Relaxed structures: InBAsSb

In InBAsSb, every In atom was replaced by Al or Ga. Each began in the structure of InBAsSb, and the atoms and the lattice relaxed within its symmetry.

InBAsSb (R3m), unstable to distortion according to a learned potential, relaxed in r2SCAN+rVV10 (VASP):
{"group": "R3m", "cell": {"a": 3.303, "c": 27.276}, "sites": [["As", "3a", 0, 0, 0.5125], ["B", "3a", 0, 0, 0.8711], ["In", "3a", 0, 0, 0.4108], ["Sb", "3a", 0, 0, 0.9557]]}

InBAsSb (R3m), unstable to distortion according to a learned potential, relaxed in rev-vdW-DF2 (VASP):
{"group": "R3m", "cell": {"a": 3.341, "c": 26.753}, "sites": [["As", "3a", 0, 0, 0.4869], ["B", "3a", 0, 0, 0.1286], ["In", "3a", 0, 0, 0.5931], ["Sb", "3a", 0, 0, 0.0414]]}

InBAsSb (R3m), unstable to distortion according to a learned potential, relaxed in LDA (CP2K):
{"group": "R3m", "cell": {"a": 3.286, "c": 26.197}, "sites": [["As", "3a", 0, 0, 0.5129], ["B", "3a", 0, 0, 0.8711], ["In", "3a", 0, 0, 0.407], ["Sb", "3a", 0, 0, 0.959]]}

AlBAsSb (R3m), unstable to distortion according to a learned potential, relaxed in r2SCAN+rVV10 (VASP):
{"group": "R3m", "cell": {"a": 3.278, "c": 24.663}, "sites": [["Al", "3a", 0, 0, 0.4049], ["As", "3a", 0, 0, 0.5095], ["B", "3a", 0, 0, 0.8701], ["Sb", "3a", 0, 0, 0.9655]]}

AlBAsSb (R3m), unstable to distortion according to a learned potential, relaxed in rev-vdW-DF2 (VASP):
{"group": "R3m", "cell": {"a": 3.297, "c": 25.124}, "sites": [["Al", "3a", 0, 0, 0.4062], ["As", "3a", 0, 0, 0.5098], ["B", "3a", 0, 0, 0.8703], ["Sb", "3a", 0, 0, 0.9638]]}

AlBAsSb (R3m), unstable to distortion according to a learned potential, relaxed in LDA (CP2K):
{"group": "R3m", "cell": {"a": 3.251, "c": 24.519}, "sites": [["Al", "3a", 0, 0, 0.5947], ["As", "3a", 0, 0, 0.4902], ["B", "3a", 0, 0, 0.1298], ["Sb", "3a", 0, 0, 0.0353]]}

GaBAsSb (R3m), unstable to distortion according to a learned potential, relaxed in r2SCAN+rVV10 (VASP):
{"group": "R3m", "cell": {"a": 3.298, "c": 25.048}, "sites": [["As", "3a", 0, 0, 0.5106], ["B", "3a", 0, 0, 0.8699], ["Ga", "3a", 0, 0, 0.4057], ["Sb", "3a", 0, 0, 0.9638]]}

GaBAsSb (R3m), unstable to distortion according to a learned potential, relaxed in rev-vdW-DF2 (VASP):
{"group": "R3m", "cell": {"a": 3.325, "c": 25.307}, "sites": [["As", "3a", 0, 0, 0.489], ["B", "3a", 0, 0, 0.1297], ["Ga", "3a", 0, 0, 0.5949], ["Sb", "3a", 0, 0, 0.0365]]}

GaBAsSb (R3m), unstable to distortion according to a learned potential, relaxed in LDA (CP2K):
{"group": "R3m", "cell": {"a": 3.271, "c": 24.688}, "sites": [["As", "3a", 0, 0, 0.5107], ["B", "3a", 0, 0, 0.87], ["Ga", "3a", 0, 0, 0.405], ["Sb", "3a", 0, 0, 0.9642]]}

GaBAsSb (R3m), held on the lattice of InBAsSb, relaxed in r2SCAN+rVV10 (VASP):
{"group": "R3m", "cell": {"a": 3.303, "c": 27.286}, "sites": [["As", "3a", 0, 0, 0.5107], ["B", "3a", 0, 0, 0.8696], ["Ga", "3a", 0, 0, 0.4154], ["Sb", "3a", 0, 0, 0.9543]]}

GaBAsSb (R3m), held on the lattice of InBAsSb, relaxed in rev-vdW-DF2 (VASP):
{"group": "R3m", "cell": {"a": 3.342, "c": 26.739}, "sites": [["As", "3a", 0, 0, 0.4886], ["B", "3a", 0, 0, 0.1298], ["Ga", "3a", 0, 0, 0.5897], ["Sb", "3a", 0, 0, 0.0419]]}

GaBAsSb (R3m), held on the lattice of InBAsSb, relaxed in LDA (CP2K):
{"group": "R3m", "cell": {"a": 3.284, "c": 26.198}, "sites": [["As", "3a", 0, 0, 0.4889], ["B", "3a", 0, 0, 0.13], ["Ga", "3a", 0, 0, 0.5896], ["Sb", "3a", 0, 0, 0.0415]]}
